Relaxed structures: Sr2TiSi2O8

In Sr2TiSi2O8, every Ti atom was replaced by Ge, Zr or Hf. Each began in the structure of Sr2TiSi2O8, and the atoms and the lattice relaxed within its symmetry.

Sr2TiSi2O8 (P4bm), relaxed in PBE (GPAW):
{"group": "P4bm", "cell": {"a": 8.514, "c": 5.108}, "sites": [["O", "2a", 0, 0, 0.2253], ["O", "2b", 0, 0.5, 0.6541], ["O", "4c", 0.1295, 0.3705, 0.2137], ["O", "8d", 0.0802, 0.2054, 0.6759], ["Si", "4c", 0.13, 0.37, 0.5295], ["Sr", "4c", 0.1735, 0.6735, 0.9944], ["Ti", "2a", 0, 0, 0.5578]]}
